Relaxed structures: MnBi

The outermost plane of Bi on both faces of a (10-10) film of MnBi was replaced by P or As. The film has 12 atoms in its cell. They relaxed, at the in-plane lattice that an earlier step gave it.

A (10-10) film of MnBi, about 11 Å thick, spin-polarized, relaxed in PBE (VASP):
12
Lattice="4.3046 0 0 0 5.729 0 0 0 22.9444" pbc="T T F"
Bi 0 1.432 6.491
Mn 2.152 0.055 7.734
Mn 2.152 2.81 7.734
Bi 0 4.297 8.901
Bi 2.152 1.432 10.277
Mn 0 0 11.472
Mn 0 2.865 11.472
Bi 2.152 4.297 12.668
Bi 0 1.432 14.044
Mn 2.152 2.919 15.21
Mn 2.152 5.674 15.21
Bi 0 4.297 16.454

A (10-10) film of MnBi, about 11 Å thick, with P for the outermost Bi, spin-polarized, relaxed in PBE (VASP):
12
Lattice="4.3046 0 0 0 5.729 0 0 0 22.9173" pbc="T T F"
P 0 1.432 7.135
Mn 2.152 0.142 7.662
Mn 2.152 2.723 7.662
Bi 0 4.297 8.843
Bi 2.152 1.432 10.282
Mn 0 0 11.459
Mn 0 2.865 11.459
Bi 2.152 4.297 12.635
Bi 0 1.432 14.074
Mn 2.152 3.006 15.255
Mn 2.152 5.587 15.255
P 0 4.297 15.782

A (10-10) film of MnBi, about 11 Å thick, with As for the outermost Bi, spin-polarized, relaxed in PBE (VASP):
12
Lattice="4.3046 0 0 0 5.729 0 0 0 22.9173" pbc="T T F"
As 0 1.432 6.973
Mn 2.152 0.11 7.676
Mn 2.152 2.754 7.676
Bi 0 4.297 8.858
Bi 2.152 1.432 10.271
Mn 0 0 11.459
Mn 0 2.865 11.459
Bi 2.152 4.297 12.646
Bi 0 1.432 14.059
Mn 2.152 2.975 15.241
Mn 2.152 5.619 15.241
As 0 4.297 15.944
